Crystal record: Nb4Si3GeTe4 (I-42m)

Nb4Si3GeTe4 was built from NbSiSe (P4/nmm) by replacing 25% of the Si by Ge in an ordered pattern, then replacing Se by Te.

Method
The geometry is from r2SCAN+D3(BJ) (our DFT code, 500 eV cutoff) under symmetry constraints. Single-point runs followed with the hybrid HSE06+D3(BJ) (VASP). Values from rVV10 (our DFT code) follow a separate relaxation.

Computing times, on virtual CPUs of a shared AMD EPYC server
Method | k-points | One run
r2SCAN+D3(BJ) (our DFT code) | 6×6×6 | 1.7 min on 1 CPU
rVV10 (our DFT code) | 6×6×6 | 81 s on 1 CPU
MVS (VASP) | 6×6×6 | not given
r2SCAN+rVV10 (VASP) | 6×6×6 | not given
HSE06+D3(BJ) (VASP) | 6×6×6 | not given
One run is the wall time to compute the 12-atom cell from scratch, at fixed geometry with those k-points, plus any analysis of its bands, orbitals and charges, which differs between methods. HSE06+D3(BJ) (VASP) takes its exact exchange from every second k-point along each axis.

HSE06+D3(BJ) tends to make a metal's bands too wide and its moments too large, so a GGA is often nearer to measurement. The density of states is a broadened average over interpolated bands, and can be 20% or more from the value at the Fermi level itself.

Properties
Property | Method and value
Formation energy (eV/atom) | r2SCAN+D3(BJ) gives −0.534, rVV10 gives −0.365
Volume per atom (Å³) | r2SCAN+D3(BJ) gives 20.99, rVV10 gives 21.99
Bulk modulus (GPa) | rVV10 gives 55
Density of states within 0.4 eV of E_F (states/eV per atom) | r2SCAN+D3(BJ) gives 0.45, HSE06+D3(BJ) gives 0.36, rVV10 gives 0.50
Shear modulus (GPa) | rVV10 gives 29

It has no band gap in r2SCAN+D3(BJ), and the states at the Fermi level are mainly Nb d. It has none in HSE06+D3(BJ) either. The hybrid HSE06+D3(BJ) in our DFT code has no result, as it relaxes the parent to another structure.

Stability
At 0 K, r2SCAN+D3(BJ) finds no imaginary vibration at the zone centre.

Structure
The crystal is tetragonal (I-42m). Its primitive cell in extended XYZ format, in Å:
12
Lattice="-3.5442 3.5442 0 -3.5442 -3.5442 0 3.5442 0 10.0265" pbc="T T T"
Ge 0 0 0
Si -3.544 0 0
Si -1.772 -1.772 0
Si -1.772 1.772 0
Te 1.785 0 6.636
Te -1.785 0 6.636
Te -3.544 -1.785 3.39
Te -3.544 1.785 3.39
Nb -5.287 0 1.975
Nb -1.802 0 1.975
Nb 0 1.743 8.051
Nb 0 -1.743 8.051